Relaxed structures from a DFT study of Mn on Si's site in Si3N4 (P63/m)

They can include metastable forms and reference structures, such as a clean host or a free molecule. Learned potentials proposed many of the starting structures, and made any amorphous part.

A periodic cell (MnN48Si35, charge +3), relaxed in r2SCAN:
84
Lattice="3.8028 -6.5866 5.8122 -7.6055 0 5.8122 -3.8028 -6.5866 -5.8122" pbc="T T T"
N -2.778 -8.782 -2.173
N -6.174 -6.375 -2.181
N -2.427 -4.62 -2.162
N -1.009 -11.004 -0.76
Si -3.603 -9.26 -0.728
N -5.178 -8.555 -0.724
N -9.022 -6.788 -0.725
N -1.412 -6.794 -0.722
Si -6.206 -5.43 -0.722
Si -1.587 -5.066 -0.703
N -4.822 -4.39 -0.712
N -1.38 -1.979 -0.729
Mn -0.238 -10.532 0.724
N -7.605 -8.775 0.731
N -2.78 -8.788 0.73
N 0.005 -8.8 0.723
Si -6.011 -8.102 0.724
Si -8.991 -7.747 0.727
Si -1.44 -7.715 0.73
N -6.193 -6.375 0.726
N -2.427 -4.612 0.736
Si -4.008 -3.904 0.744
N -3.798 -2.192 0.723
Si -2.202 -1.534 0.729
Si -2.478 -12.05 2.179
Si -5.402 -11.66 2.159
N -3.809 -10.975 2.182
N -1.013 -10.997 2.211
Si -3.607 -9.255 2.183
N -5.185 -8.556 2.179
N -9.027 -6.793 2.18
N -1.403 -6.792 2.179
Si -6.207 -5.434 2.181
Si 1.384 -5.42 2.176
Si -9.168 -5.08 2.237
Si -1.588 -5.059 2.184
N -7.601 -4.393 2.182
N -4.826 -4.396 2.185
N 0.004 -4.394 2.182
Si -7.38 -2.676 2.182
Si 0.212 -2.679 2.18
N -1.373 -1.977 2.183
N -6.229 -11.199 3.618
Si -7.788 -10.474 3.57
N -2.778 -8.772 3.627
N 0.005 -8.768 3.592
Si -6.005 -8.089 3.627
Si 1.611 -8.102 3.633
Si -9.01 -7.741 3.641
Si -1.393 -7.734 3.631
N -6.194 -6.378 3.632
N 1.438 -6.377 3.63
N -2.427 -4.614 3.631
Si -4.011 -3.915 3.634
N -6.591 -2.173 3.632
N -3.803 -2.186 3.643
Si -2.199 -1.522 3.633
Si -5.197 -1.158 3.626
Si -0.178 -10.473 3.69
N -7.607 -8.768 3.653
Si -5.364 -11.664 5.031
N -3.797 -10.978 5.082
Si -3.58 -9.261 5.081
N -5.181 -8.576 5.081
N -1.397 -6.794 5.083
Si 1.326 -5.465 5.084
Si -6.22 -5.426 5.079
Si -1.6 -5.07 5.077
N -7.604 -4.392 5.08
N -4.824 -4.404 5.081
N -0.002 -4.391 5.091
Si -7.395 -2.673 5.086
N -6.227 -11.204 6.539
N -2.786 -8.761 6.537
Si -5.955 -8.085 6.536
Si -1.375 -7.743 6.535
N -6.195 -6.384 6.537
N 1.425 -6.384 6.538
N -2.427 -4.612 6.529
Si -4.013 -3.906 6.52
N -6.588 -2.176 6.538
N -5.179 -8.579 7.987
N -1.401 -6.792 7.988
N -4.819 -4.401 7.973

A periodic cell (MnN48Si35, charge +3, atomic moments summing to 1.8 μB), relaxed in r2SCAN:
84
Lattice="3.8028 -6.5866 5.8122 -7.6055 0 5.8122 -3.8028 -6.5866 -5.8122" pbc="T T T"
N -2.774 -8.782 -2.176
N -6.187 -6.378 -2.178
N -2.427 -4.618 -2.164
N -1.017 -11.012 -0.757
Si -3.601 -9.256 -0.732
N -5.178 -8.557 -0.727
N -9.017 -6.792 -0.73
N -1.413 -6.793 -0.724
Si -6.208 -5.432 -0.718
Si -1.596 -5.068 -0.708
N -4.824 -4.393 -0.714
N -1.378 -1.978 -0.729
Mn -0.219 -10.501 0.728
N -7.605 -8.775 0.718
N -2.785 -8.785 0.727
N 0.006 -8.764 0.721
Si -6.007 -8.098 0.724
Si -8.997 -7.739 0.725
Si -1.447 -7.708 0.729
N -6.192 -6.378 0.726
N -2.427 -4.612 0.735
Si -4.011 -3.917 0.743
N -3.799 -2.196 0.735
Si -2.197 -1.531 0.727
Si -2.47 -12.052 2.179
Si -5.409 -11.664 2.161
N -3.811 -10.977 2.176
N -1.021 -11.011 2.212
Si -3.605 -9.253 2.183
N -5.186 -8.559 2.179
N -9.022 -6.794 2.181
N -1.409 -6.792 2.181
Si -6.21 -5.438 2.18
Si 1.396 -5.427 2.177
Si -9.181 -5.082 2.225
Si -1.598 -5.065 2.183
N -7.603 -4.392 2.184
N -4.827 -4.402 2.184
N 0.004 -4.394 2.176
Si -7.383 -2.669 2.18
Si 0.216 -2.667 2.178
N -1.371 -1.974 2.18
N -6.228 -11.199 3.62
Si -7.792 -10.479 3.586
N -2.776 -8.778 3.627
N 0.005 -8.773 3.604
Si -6.001 -8.091 3.632
Si 1.613 -8.104 3.63
Si -9.003 -7.739 3.637
Si -1.391 -7.737 3.631
N -6.199 -6.378 3.632
N 1.428 -6.378 3.631
N -2.426 -4.614 3.632
Si -4.013 -3.927 3.631
N -6.586 -2.178 3.632
N -3.8 -2.193 3.632
Si -2.193 -1.522 3.631
Si -5.199 -1.153 3.627
Si -0.184 -10.481 3.679
N -7.605 -8.77 3.656
Si -5.378 -11.668 5.044
N -3.8 -10.979 5.089
Si -3.581 -9.255 5.085
N -5.172 -8.565 5.079
N -1.395 -6.796 5.083
Si 1.335 -5.467 5.085
Si -6.214 -5.431 5.079
Si -1.608 -5.076 5.08
N -7.605 -4.392 5.092
N -4.824 -4.404 5.081
N -0.006 -4.393 5.08
Si -7.392 -2.665 5.086
N -6.211 -11.196 6.54
N -2.78 -8.766 6.537
Si -5.94 -8.08 6.537
Si -1.385 -7.741 6.536
N -6.19 -6.379 6.537
N 1.412 -6.387 6.539
N -2.429 -4.612 6.53
Si -4.013 -3.912 6.522
N -6.584 -2.179 6.537
N -5.172 -8.569 7.991
N -1.396 -6.793 7.988
N -4.818 -4.398 7.978

A periodic cell (MnN48Si35, charge +1, atomic moments summing to 1.9 μB), relaxed in r2SCAN:
84
Lattice="3.8028 -6.5866 5.8122 -7.6055 0 5.8122 -3.8028 -6.5866 -5.8122" pbc="T T T"
N -2.779 -8.772 -2.177
N -6.202 -6.389 -2.173
N -2.42 -4.61 -2.162
N -1.027 -11.027 -0.786
Si -3.597 -9.268 -0.732
N -5.172 -8.557 -0.724
N -9.023 -6.791 -0.727
N -1.417 -6.789 -0.726
Si -6.221 -5.436 -0.721
Si -1.583 -5.058 -0.711
N -4.823 -4.409 -0.712
N -1.373 -1.975 -0.729
Mn -0.236 -10.477 0.726
N -7.604 -8.777 0.728
N -2.771 -8.79 0.727
N 0.012 -8.739 0.724
Si -6.012 -8.105 0.725
Si -8.988 -7.741 0.726
Si -1.433 -7.707 0.729
N -6.196 -6.382 0.728
N -2.426 -4.614 0.734
Si -4.012 -3.911 0.738
N -3.8 -2.197 0.722
Si -2.206 -1.531 0.727
Si -2.456 -12.048 2.184
Si -5.398 -11.659 2.164
N -3.805 -10.981 2.175
N -1.027 -11.031 2.238
Si -3.597 -9.267 2.184
N -5.174 -8.555 2.177
N -9.026 -6.791 2.181
N -1.415 -6.79 2.183
Si -6.219 -5.433 2.178
Si 1.384 -5.423 2.178
Si -9.183 -5.072 2.215
Si -1.589 -5.057 2.186
N -7.604 -4.391 2.179
N -4.824 -4.408 2.183
N 0.003 -4.391 2.181
Si -7.382 -2.676 2.181
Si 0.213 -2.674 2.178
N -1.372 -1.974 2.181
N -6.224 -11.197 3.617
Si -7.797 -10.487 3.593
N -7.602 -8.773 3.643
N -2.777 -8.773 3.629
N 0.003 -8.779 3.615
Si -6.007 -8.096 3.627
Si 1.599 -8.109 3.632
Si -8.993 -7.743 3.633
Si -1.383 -7.743 3.636
N -6.197 -6.378 3.632
N 1.407 -6.386 3.623
N -2.428 -4.613 3.633
Si -4.013 -3.91 3.631
N -6.584 -2.177 3.633
N -3.802 -2.194 3.634
Si -2.209 -1.529 3.634
Si -5.184 -1.157 3.629
Si -0.192 -10.492 3.671
Si -5.381 -11.661 5.05
N -3.801 -10.978 5.085
Si -3.581 -9.263 5.084
N -5.169 -8.557 5.078
N -1.406 -6.794 5.084
Si 1.347 -5.459 5.081
Si -6.218 -5.423 5.078
Si -1.6 -5.071 5.083
N -7.6 -4.39 5.09
N -4.82 -4.407 5.081
N -0.004 -4.396 5.088
Si -7.39 -2.672 5.087
N -6.208 -11.191 6.539
N -2.781 -8.764 6.537
Si -5.947 -8.077 6.536
Si -1.378 -7.744 6.537
N -6.185 -6.375 6.535
N 1.412 -6.389 6.537
N -2.43 -4.614 6.532
Si -4.012 -3.905 6.526
N -6.584 -2.175 6.539
N -5.169 -8.56 7.992
N -1.405 -6.793 7.989
N -4.82 -4.406 7.976

A periodic cell (MnN48Si35, charge -1, atomic moments summing to 3.6 μB), relaxed in r2SCAN:
84
Lattice="3.8028 -6.5866 5.8122 -7.6055 0 5.8122 -3.8028 -6.5866 -5.8122" pbc="T T T"
N -2.79 -8.75 -2.18
N -6.253 -6.42 -2.154
N -2.404 -4.595 -2.174
N -1.124 -11.032 -0.895
Si -3.584 -9.277 -0.726
N -5.173 -8.565 -0.723
N -9.006 -6.792 -0.733
N -1.428 -6.774 -0.732
Si -6.207 -5.443 -0.724
Si -1.584 -5.052 -0.725
N -4.793 -4.446 -0.679
N -1.373 -1.961 -0.731
Mn -0.233 -10.489 0.728
N -7.603 -8.778 0.713
N -2.775 -8.765 0.726
N 0.031 -8.651 0.727
Si -6.009 -8.11 0.728
Si -8.981 -7.727 0.727
Si -1.386 -7.716 0.727
N -6.194 -6.388 0.737
N -2.403 -4.596 0.737
Si -3.996 -3.918 0.742
N -3.798 -2.2 0.732
Si -2.211 -1.508 0.723
Si -2.459 -12.035 2.208
Si -5.416 -11.656 2.175
N -3.835 -10.984 2.165
Si -3.586 -9.276 2.178
N -5.173 -8.56 2.178
N -9.001 -6.791 2.188
N -1.433 -6.779 2.189
Si -6.207 -5.439 2.186
Si 1.392 -5.426 2.175
Si -9.164 -5.057 2.187
Si -1.58 -5.059 2.187
N -7.564 -4.388 2.215
N -4.803 -4.426 2.184
N 0.009 -4.382 2.184
Si -7.381 -2.675 2.184
Si 0.214 -2.666 2.18
N -1.374 -1.967 2.178
N -1.114 -11.051 2.349
N -6.227 -11.199 3.629
Si -7.83 -10.51 3.61
N -7.604 -8.785 3.623
N -2.784 -8.758 3.627
N -0.008 -8.804 3.646
Si -6.011 -8.115 3.636
Si 1.579 -8.124 3.619
Si -1.376 -7.75 3.627
Si -8.983 -7.742 3.638
N -6.188 -6.387 3.638
N 1.345 -6.415 3.599
N -2.426 -4.611 3.634
Si -4.009 -3.915 3.627
N -6.577 -2.172 3.638
N -3.803 -2.207 3.623
Si -2.213 -1.535 3.639
Si -5.175 -1.154 3.632
Si -0.219 -10.528 3.658
Si -5.363 -11.644 5.077
N -3.763 -10.976 5.054
Si -3.579 -9.264 5.08
N -5.154 -8.547 5.081
N -1.419 -6.8 5.084
Si -6.216 -5.423 5.08
Si 1.345 -5.447 5.052
Si -1.607 -5.075 5.087
N -7.596 -4.382 5.096
N -4.822 -4.399 5.067
N -0.031 -4.398 5.086
Si -7.393 -2.664 5.087
N -6.086 -11.186 6.539
N -2.773 -8.772 6.538
Si -5.984 -8.083 6.536
Si -1.376 -7.747 6.537
N -6.154 -6.354 6.528
N 1.377 -6.379 6.535
N -2.446 -4.628 6.53
Si -4.017 -3.907 6.519
N -6.585 -2.162 6.54
N -5.152 -8.545 7.992
N -1.417 -6.796 7.988
N -4.819 -4.405 7.951

A periodic cell (MnN48Si35, charge -3, atomic moments summing to 3.8 μB), relaxed in r2SCAN:
84
Lattice="3.8028 -6.5866 5.8122 -7.6055 0 5.8122 -3.8028 -6.5866 -5.8122" pbc="T T T"
N -2.781 -8.731 -2.172
N -6.199 -6.415 -2.184
N -2.342 -4.585 -2.132
N -1.124 -10.995 -0.825
Si -6.152 -5.421 -0.753
N -4.729 -4.461 -0.76
Si -3.569 -9.261 -0.708
N -5.174 -8.577 -0.732
N -8.965 -6.811 -0.742
N -1.4 -6.774 -0.717
Si -1.553 -5.061 -0.706
N -1.353 -1.946 -0.718
N -7.577 -8.768 0.719
N -2.8 -8.704 0.713
Si -8.95 -7.714 0.739
Si -1.356 -7.736 0.74
N -6.157 -6.385 0.72
N -2.375 -4.589 0.747
Si -3.971 -3.929 0.678
N -3.787 -2.201 0.731
Si -2.203 -1.502 0.729
N 0.019 -8.65 0.762
Si -5.953 -8.122 0.759
Mn -0.251 -10.648 1.036
N -3.997 -11.053 2.133
Si -2.583 -12.01 2.209
Si -3.382 -9.431 2.21
N -5.119 -8.604 2.187
N -8.971 -6.797 2.206
N -1.424 -6.765 2.203
Si -6.188 -5.438 2.175
Si 1.412 -5.421 2.184
Si -9.179 -5.051 2.193
Si -1.569 -5.06 2.198
N -7.545 -4.393 2.224
N -4.78 -4.42 2.15
N 0.022 -4.377 2.199
Si -7.387 -2.684 2.193
Si 0.235 -2.661 2.192
N -1.361 -1.976 2.177
N -1.698 -10.59 2.435
Si -0.206 -10.51 3.431
N -7.58 -8.78 3.629
Si -5.966 -8.139 3.621
Si 1.578 -8.116 3.627
Si -1.373 -7.733 3.648
N -6.144 -6.39 3.633
N 1.371 -6.398 3.614
N -2.42 -4.611 3.644
Si -3.999 -3.912 3.607
N -3.791 -2.204 3.606
Si -2.199 -1.534 3.636
Si -5.175 -1.173 3.636
N -6.277 -11.252 3.655
Si -7.846 -10.498 3.685
N -0.001 -8.769 3.672
N -2.839 -8.63 3.69
Si -8.953 -7.739 3.657
N -6.574 -2.185 3.651
N -3.735 -10.972 5.02
Si -5.344 -11.656 5.081
Si -3.592 -9.246 5.09
N -5.175 -8.568 5.106
N -1.391 -6.785 5.112
Si -6.19 -5.43 5.082
Si 1.376 -5.416 5.068
Si -1.604 -5.069 5.105
N -7.564 -4.385 5.129
N -4.826 -4.364 5.052
N -0.032 -4.387 5.098
Si -7.38 -2.669 5.102
N -6.029 -11.239 6.526
Si -6.032 -8.102 6.549
Si -1.376 -7.763 6.538
N -6.097 -6.343 6.536
N -2.517 -4.678 6.519
Si -4.038 -3.885 6.527
N -6.564 -2.153 6.549
N -2.773 -8.781 6.55
N 1.39 -6.372 6.553
N -5.144 -8.536 8.004
N -1.46 -6.832 7.994
Si -1.731 -5.114 7.993
N -4.823 -4.367 7.98

A periodic cell (MnN48Si35, charge -2, atomic moments summing to 4.5 μB), relaxed in r2SCAN:
84
Lattice="3.8028 -6.5866 5.8122 -7.6055 0 5.8122 -3.8028 -6.5866 -5.8122" pbc="T T T"
N -2.797 -8.742 -2.177
N -2.393 -4.584 -2.181
Si -4.021 -3.95 -2.156
N -6.274 -6.436 -2.144
N -1.159 -11.041 -0.953
Si -3.578 -9.282 -0.72
N -5.174 -8.573 -0.723
N -8.988 -6.811 -0.745
N -1.454 -6.76 -0.738
Si -6.199 -5.444 -0.727
Si -1.583 -5.045 -0.733
N -4.777 -4.461 -0.666
N -1.375 -1.956 -0.737
Mn -0.279 -10.52 0.73
N -7.598 -8.779 0.707
N -2.79 -8.744 0.727
N 0.025 -8.562 0.739
Si -6.005 -8.111 0.73
Si -8.975 -7.724 0.728
Si -1.379 -7.7 0.731
N -6.189 -6.39 0.74
N -2.389 -4.579 0.738
Si -3.988 -3.92 0.744
N -3.799 -2.201 0.733
Si -2.212 -1.504 0.72
Si -2.46 -12.04 2.217
Si -5.419 -11.66 2.178
N -3.842 -10.989 2.157
Si -3.583 -9.282 2.175
N -5.176 -8.565 2.183
N -8.98 -6.808 2.2
N -1.47 -6.763 2.201
Si -6.202 -5.44 2.188
Si 1.407 -5.417 2.175
Si -9.158 -5.07 2.171
Si -1.574 -5.05 2.19
N -7.553 -4.39 2.226
N -4.792 -4.434 2.184
N 0.016 -4.376 2.186
Si -7.39 -2.678 2.18
Si 0.217 -2.659 2.182
N -1.375 -1.966 2.176
N -1.147 -11.066 2.409
N -6.221 -11.208 3.631
Si -7.825 -10.514 3.617
N -7.599 -8.787 3.626
N -2.794 -8.752 3.628
Si -6.011 -8.118 3.645
Si 1.567 -8.129 3.606
Si -1.382 -7.751 3.623
Si -8.978 -7.747 3.649
N -6.178 -6.386 3.642
N 1.32 -6.425 3.584
N -2.42 -4.6 3.638
Si -4.003 -3.915 3.623
N -6.578 -2.173 3.633
N -3.801 -2.214 3.607
Si -2.214 -1.54 3.64
Si -5.172 -1.162 3.626
N -0.016 -8.808 3.662
N -3.751 -10.978 5.041
Si 1.345 -5.452 5.039
Si -5.355 -11.66 5.092
Si -3.587 -9.267 5.079
N -5.154 -8.542 5.088
N -1.428 -6.802 5.084
Si -6.206 -5.414 5.081
Si -1.607 -5.077 5.09
N -7.59 -4.376 5.097
N -4.817 -4.384 5.059
N -0.038 -4.402 5.089
Si -7.393 -2.657 5.084
N -6.046 -11.25 6.538
N -2.773 -8.778 6.537
Si -6.011 -8.064 6.537
Si -1.38 -7.751 6.533
N 1.369 -6.381 6.533
N -6.101 -6.321 6.526
N -2.45 -4.635 6.53
Si -4.014 -3.904 6.516
N -6.585 -2.155 6.539
N -4.811 -4.39 7.945
N -5.152 -8.54 7.988
N -1.421 -6.802 7.983

A periodic cell (MnN48Si35, atomic moments summing to 2.8 μB), relaxed in r2SCAN:
84
Lattice="3.8028 -6.5866 5.8122 -7.6055 0 5.8122 -3.8028 -6.5866 -5.8122" pbc="T T T"
N -2.782 -8.762 -2.179
N -6.22 -6.397 -2.159
N -2.414 -4.602 -2.157
N -1.053 -11.009 -0.882
Si -3.588 -9.27 -0.729
N -5.17 -8.56 -0.723
N -9.018 -6.794 -0.735
N -1.423 -6.785 -0.726
Si -6.219 -5.434 -0.714
Si -1.583 -5.059 -0.711
N -4.816 -4.416 -0.675
N -1.369 -1.964 -0.729
Mn -0.276 -10.533 0.726
N -7.603 -8.778 0.713
N -2.772 -8.784 0.727
N 0 -8.718 0.726
Si -6.01 -8.106 0.726
Si -8.984 -7.735 0.725
Si -1.401 -7.724 0.73
N -6.199 -6.385 0.735
N -2.415 -4.602 0.74
N -3.792 -2.188 0.735
Si -2.2 -1.508 0.727
Si -4.003 -3.906 0.753
Si -2.432 -12.029 2.206
Si -5.394 -11.657 2.164
N -3.806 -10.983 2.176
Si -3.589 -9.269 2.183
N -5.169 -8.556 2.176
N -9.019 -6.791 2.185
N -1.425 -6.787 2.187
Si -6.221 -5.433 2.182
Si 1.391 -5.429 2.167
Si -9.194 -5.069 2.205
Si -1.582 -5.061 2.187
N -7.603 -4.392 2.185
N -4.82 -4.413 2.19
N 0.009 -4.388 2.181
Si -7.392 -2.676 2.178
Si 0.216 -2.671 2.179
N -1.369 -1.964 2.182
N -1.051 -11.016 2.334
N -6.222 -11.196 3.61
Si -7.805 -10.488 3.569
N -7.6 -8.773 3.611
N -2.784 -8.764 3.635
Si -6.008 -8.104 3.627
Si 1.592 -8.113 3.627
Si -8.987 -7.742 3.636
Si -1.381 -7.745 3.635
N -6.195 -6.381 3.633
N 1.389 -6.396 3.608
N -2.421 -4.609 3.634
Si -4.008 -3.914 3.63
N -6.583 -2.177 3.63
N -3.8 -2.201 3.63
Si -2.209 -1.528 3.638
Si -5.18 -1.159 3.627
Si -0.201 -10.494 3.696
N 0.001 -8.781 3.652
Si -5.391 -11.658 5.058
N -3.8 -10.979 5.084
Si -3.59 -9.263 5.086
N -5.174 -8.561 5.079
N -1.41 -6.794 5.086
Si -6.218 -5.429 5.081
Si 1.372 -5.442 5.056
Si -1.591 -5.071 5.083
N -7.596 -4.388 5.091
N -4.818 -4.411 5.071
N -0.003 -4.397 5.082
Si -7.39 -2.67 5.085
N -6.206 -11.226 6.538
N -2.78 -8.766 6.538
Si -5.998 -8.104 6.534
Si -1.378 -7.745 6.537
N -6.186 -6.38 6.529
N 1.434 -6.362 6.537
N -2.423 -4.613 6.527
Si -4.007 -3.908 6.51
N -6.583 -2.17 6.538
N -4.815 -4.41 7.941
N -5.174 -8.564 7.989
N -1.406 -6.794 7.987

A periodic cell (MnN48Si35, charge +2, atomic moments summing to 1.1 μB), relaxed in r2SCAN:
84
Lattice="3.8028 -6.5866 5.8122 -7.6055 0 5.8122 -3.8028 -6.5866 -5.8122" pbc="T T T"
N -2.776 -8.774 -2.175
N -6.188 -6.379 -2.179
N -2.422 -4.611 -2.164
N -1.019 -11.011 -0.762
Si -3.599 -9.258 -0.73
N -5.175 -8.553 -0.725
N -9.016 -6.789 -0.729
N -1.412 -6.786 -0.724
Si -6.208 -5.431 -0.721
Si -1.585 -5.056 -0.707
N -4.821 -4.396 -0.717
N -1.372 -1.973 -0.732
Mn -0.219 -10.489 0.727
N -7.603 -8.771 0.738
N -2.782 -8.778 0.728
N 0.01 -8.75 0.723
Si -6.007 -8.097 0.725
Si -8.992 -7.736 0.727
Si -1.443 -7.702 0.73
N -6.191 -6.376 0.725
N -2.423 -4.607 0.735
Si -4.008 -3.91 0.738
N -3.796 -2.193 0.711
Si -2.199 -1.529 0.724
Si -2.469 -12.048 2.179
Si -5.404 -11.662 2.159
N -3.811 -10.975 2.179
N -1.024 -11.011 2.215
Si -3.6 -9.256 2.183
N -5.178 -8.553 2.18
N -9.022 -6.788 2.183
N -1.409 -6.785 2.182
Si -6.208 -5.432 2.176
Si 1.388 -5.417 2.178
Si -9.176 -5.074 2.221
Si -1.588 -5.052 2.184
N -7.6 -4.389 2.175
N -4.823 -4.398 2.181
N 0.006 -4.388 2.181
Si -7.378 -2.669 2.179
Si 0.216 -2.671 2.177
N -1.37 -1.971 2.179
N -6.226 -11.198 3.618
Si -7.792 -10.48 3.59
N -2.773 -8.774 3.628
N 0.008 -8.771 3.601
Si -5.999 -8.086 3.631
Si 1.614 -8.099 3.629
Si -9.001 -7.736 3.637
Si -1.388 -7.733 3.631
N -6.194 -6.373 3.631
N 1.423 -6.375 3.63
N -2.426 -4.61 3.632
Si -4.011 -3.909 3.631
N -6.581 -2.174 3.63
N -3.797 -2.19 3.633
Si -2.202 -1.526 3.631
Si -5.183 -1.157 3.627
Si -0.185 -10.482 3.674
N -7.602 -8.767 3.656
Si -5.374 -11.664 5.045
N -3.798 -10.977 5.085
Si -3.577 -9.257 5.085
N -5.166 -8.557 5.079
N -1.397 -6.79 5.081
Si 1.335 -5.458 5.086
Si -6.217 -5.42 5.078
Si -1.604 -5.068 5.081
N -7.601 -4.386 5.082
N -4.821 -4.398 5.081
N -0.005 -4.39 5.09
Si -7.388 -2.667 5.084
N -6.208 -11.189 6.538
N -2.776 -8.762 6.536
Si -5.939 -8.073 6.537
Si -1.377 -7.74 6.533
N -6.187 -6.372 6.537
N 1.413 -6.385 6.538
N -2.431 -4.611 6.531
Si -4.012 -3.905 6.525
N -6.582 -2.174 6.537
N -5.166 -8.56 7.99
N -1.394 -6.792 7.986
N -4.818 -4.396 7.98

A periodic cell (MnN96Si71, charge +1, atomic moments summing to 1.9 μB), relaxed in r2SCAN:
168
Lattice="0 13.1731 0 11.4083 6.5866 0 -3.8028 6.5866 -11.6244" pbc="T T T"
N -2.416 8.566 -10.898
N 1.018 10.997 -10.899
N 3.803 10.973 -10.898
Si 5.396 11.642 -10.898
Si -2.15 11.685 -10.899
Si 2.425 12.015 -10.899
N -2.384 13.388 -10.899
N 5.213 13.374 -10.899
N 1.369 15.142 -10.901
Si -0.213 15.853 -10.902
Mn 7.362 15.874 -10.897
N -2.785 17.588 -10.898
N -0.003 17.569 -10.898
N 4.828 17.561 -10.898
N 7.613 17.609 -10.898
Si 1.589 18.241 -10.897
Si -1.385 18.605 -10.898
Si 6.169 18.641 -10.896
N 1.405 19.964 -10.896
N 5.177 21.728 -10.895
Si 3.59 22.431 -10.895
N 3.796 15.366 -9.45
N -1.422 6.383 -9.444
Si -1.581 8.099 -9.412
N -0.002 8.781 -9.447
N 2.782 8.76 -9.443
Si 0.219 10.496 -9.444
N -1.37 11.204 -9.444
N 6.231 11.201 -9.444
N 2.396 12.965 -9.448
Si -2.418 14.338 -9.44
Si 5.147 14.301 -9.439
Si 2.199 14.687 -9.45
N 6.577 15.318 -9.385
N -1.018 15.353 -9.449
Si 4.003 17.081 -9.438
N 2.429 17.793 -9.445
N 6.186 19.557 -9.442
Si 1.386 20.909 -9.444
Si 6.016 21.291 -9.441
N 7.608 21.958 -9.447
Si 7.817 23.676 -9.444
Si -1.386 5.43 -7.986
N -2.422 8.56 -7.977
Si 3.592 9.258 -7.989
N 1.018 10.997 -7.994
N 3.803 10.973 -7.993
Si 5.394 11.643 -7.988
Si -2.207 11.664 -7.989
Si 2.423 12.014 -7.992
N -2.393 13.383 -7.994
N 5.206 13.372 -7.986
N 1.373 15.143 -7.998
Si -0.21 15.85 -7.997
N -0.002 17.567 -7.994
N 4.822 17.575 -7.994
N 7.607 17.569 -8.008
Si 1.59 18.242 -7.99
Si 6.217 18.604 -7.987
N 1.407 19.966 -7.991
N 5.178 21.729 -7.991
N 8.623 24.171 -7.991
Si 7.413 15.855 -7.949
N -1.411 6.38 -6.534
Si 1.385 7.742 -6.537
Si -1.585 8.103 -6.521
N 0.002 8.782 -6.539
N 2.786 8.76 -6.538
Si 0.21 10.499 -6.54
Si 7.815 10.498 -6.537
N -1.377 11.203 -6.542
N 6.231 11.201 -6.537
N 2.394 12.965 -6.543
Si 5.183 14.328 -6.532
Si 2.212 14.689 -6.548
N 6.589 15.349 -6.521
N -1.018 15.351 -6.547
N 3.803 15.367 -6.544
Si 4.01 17.083 -6.536
N 2.428 17.791 -6.54
N 6.194 19.552 -6.54
Si 8.987 20.919 -6.54
Si 6.014 21.278 -6.537
N 7.605 21.955 -6.54
N 0.001 4.391 -5.082
Si 1.592 5.069 -5.087
Si -1.383 5.429 -5.083
N 1.41 6.792 -5.085
N 5.179 8.555 -5.085
Si 3.595 9.26 -5.086
N 1.017 10.997 -5.089
N 3.804 10.976 -5.086
N 8.624 10.995 -5.084
Si 5.394 11.653 -5.084
Si 2.421 12.014 -5.09
N 5.214 13.379 -5.083
N 1.378 15.143 -5.097
N 8.983 15.142 -5.076
Si -0.205 15.848 -5.101
Si 7.4 15.848 -5.069
N 4.819 17.583 -5.086
N 7.606 17.565 -5.088
Si 9.198 18.242 -5.086
Si 6.222 18.603 -5.085
N 9.017 19.966 -5.09
N -1.017 2.176 -3.65
Si 2.217 14.688 -3.651
N 2.427 4.617 -3.632
N 6.197 6.378 -3.633
Si 1.383 7.745 -3.636
Si 6.012 8.103 -3.633
N 0.001 8.783 -3.631
N 2.785 8.764 -3.634
N 7.604 8.781 -3.63
Si 0.21 10.499 -3.636
Si 7.813 10.497 -3.635
N 6.231 11.204 -3.63
N 2.392 12.967 -3.638
N 9.997 12.965 -3.628
Si 5.187 14.327 -3.631
Si 9.819 14.692 -3.625
N 6.588 15.348 -3.624
N 3.805 15.367 -3.634
Si 4.013 17.084 -3.634
N 10.033 17.788 -3.635
Si 8.985 20.916 -3.64
Si -0.192 2.682 -2.222
N 0.001 4.396 -2.163
Si 1.596 5.077 -2.185
Si 6.226 5.429 -2.182
N 1.41 6.796 -2.18
N 5.176 8.556 -2.181
Si 3.593 9.264 -2.184
N 1.017 10.998 -2.182
N 3.801 10.981 -2.178
N 8.625 10.988 -2.177
Si 5.392 11.655 -2.18
Si 2.417 12.016 -2.187
Si 10.019 12.017 -2.182
N 5.21 13.379 -2.177
N 1.38 15.146 -2.195
N 8.981 15.143 -2.174
Si 7.395 15.845 -2.174
N 4.821 17.583 -2.18
N 7.605 17.56 -2.178
Si 9.197 18.23 -2.183
N 9.008 19.959 -2.187
N 10.38 8.733 -0.786
Si 2.222 14.685 -0.76
Si 4.022 3.91 -0.73
N 2.433 4.618 -0.73
N 6.199 6.378 -0.727
Si 8.949 7.715 -0.734
Si 1.384 7.752 -0.734
Si 6.001 8.1 -0.729
N 0.003 8.785 -0.724
N 2.785 8.766 -0.729
N 7.598 8.779 -0.724
Si 0.212 10.503 -0.728
Si 7.806 10.494 -0.733
N 6.232 11.207 -0.725
N 2.381 12.97 -0.728
N 9.989 12.97 -0.726
Si 5.189 14.323 -0.725
Si 9.819 14.704 -0.724
N 6.585 15.347 -0.722
N 3.801 15.367 -0.726
N 10.033 17.788 -0.727
